Relaxed structures: Ti3MoN4

Biaxial strain was applied to Ti3MoN4 in the (0001) plane. Positive strain is tensile. Indices refer to the conventional cell of the ordered crystal (R-3m). On the cubic axes of the simpler crystal in which Ti and Mo aren't told apart, (0001) is of the type {111}. The atoms and the rest of the lattice relaxed, so that the only stress is the imposed one.

Ti3MoN4 (R-3m), unstable to distortion according to a learned potential, relaxed in PBEsol (VASP):
{"group": "R-3m", "cell": {"a": 2.973, "c": 29.562}, "sites": [["Mo", "3a", 0, 0, 0], ["N", "6c", 0, 0, 0.1252], ["N", "6c", 0, 0, 0.3777], ["Ti", "3b", 0, 0, 0.5], ["Ti", "6c", 0, 0, 0.2485]]}

Ti3MoN4 (R-3m), +1% biaxial strain in the (0001) plane, relaxed in r2SCAN (VASP):
{"group": "R-3m", "cell": {"a": 3.025, "c": 29.572}, "sites": [["Mo", "3a", 0, 0, 0], ["N", "6c", 0, 0, 0.1251], ["N", "6c", 0, 0, 0.378], ["Ti", "3b", 0, 0, 0.5], ["Ti", "6c", 0, 0, 0.2488]]}

Ti3MoN4 (R-3m), +1% biaxial strain in the (0001) plane, relaxed in PBEsol (VASP):
{"group": "R-3m", "cell": {"a": 3.003, "c": 29.293}, "sites": [["Mo", "3a", 0, 0, 0], ["N", "6c", 0, 0, 0.1251], ["N", "6c", 0, 0, 0.3775], ["Ti", "3b", 0, 0, 0.5], ["Ti", "6c", 0, 0, 0.2487]]}

Ti3MoN4 (R-3m), +2% biaxial strain in the (0001) plane, relaxed in r2SCAN (VASP):
{"group": "R-3m", "cell": {"a": 3.055, "c": 29.316}, "sites": [["Mo", "3a", 0, 0, 0], ["N", "6c", 0, 0, 0.125], ["N", "6c", 0, 0, 0.3778], ["Ti", "3b", 0, 0, 0.5], ["Ti", "6c", 0, 0, 0.2491]]}

Ti3MoN4 (R-3m), +2% biaxial strain in the (0001) plane, relaxed in PBEsol (VASP):
{"group": "R-3m", "cell": {"a": 3.033, "c": 29.034}, "sites": [["Mo", "3a", 0, 0, 0], ["N", "6c", 0, 0, 0.125], ["N", "6c", 0, 0, 0.3773], ["Ti", "3b", 0, 0, 0.5], ["Ti", "6c", 0, 0, 0.249]]}

Ti3MoN4 (R-3m), +3% biaxial strain in the (0001) plane, relaxed in r2SCAN (VASP):
{"group": "R-3m", "cell": {"a": 3.085, "c": 29.078}, "sites": [["Mo", "3a", 0, 0, 0], ["N", "6c", 0, 0, 0.1249], ["N", "6c", 0, 0, 0.3775], ["Ti", "3b", 0, 0, 0.5], ["Ti", "6c", 0, 0, 0.2493]]}

Ti3MoN4 (R-3m), +3% biaxial strain in the (0001) plane, relaxed in PBEsol (VASP):
{"group": "R-3m", "cell": {"a": 3.062, "c": 28.789}, "sites": [["Mo", "3a", 0, 0, 0], ["N", "6c", 0, 0, 0.1249], ["N", "6c", 0, 0, 0.3771], ["Ti", "3b", 0, 0, 0.5], ["Ti", "6c", 0, 0, 0.2492]]}

Ti3MoN4 (R-3m), +3% biaxial strain in the (0001) plane, other dimensions held, relaxed in r2SCAN (VASP):
{"group": "R-3m", "cell": {"a": 3.085, "c": 29.83}, "sites": [["Mo", "3a", 0, 0, 0], ["N", "6c", 0, 0, 0.125], ["N", "6c", 0, 0, 0.3777], ["Ti", "3b", 0, 0, 0.5], ["Ti", "6c", 0, 0, 0.2492]]}

Ti3MoN4 (R-3m), +3% biaxial strain in the (0001) plane, other dimensions held, relaxed in PBEsol (VASP):
{"group": "R-3m", "cell": {"a": 3.062, "c": 29.562}, "sites": [["Mo", "3a", 0, 0, 0], ["N", "6c", 0, 0, 0.125], ["N", "6c", 0, 0, 0.3772], ["Ti", "3b", 0, 0, 0.5], ["Ti", "6c", 0, 0, 0.249]]}
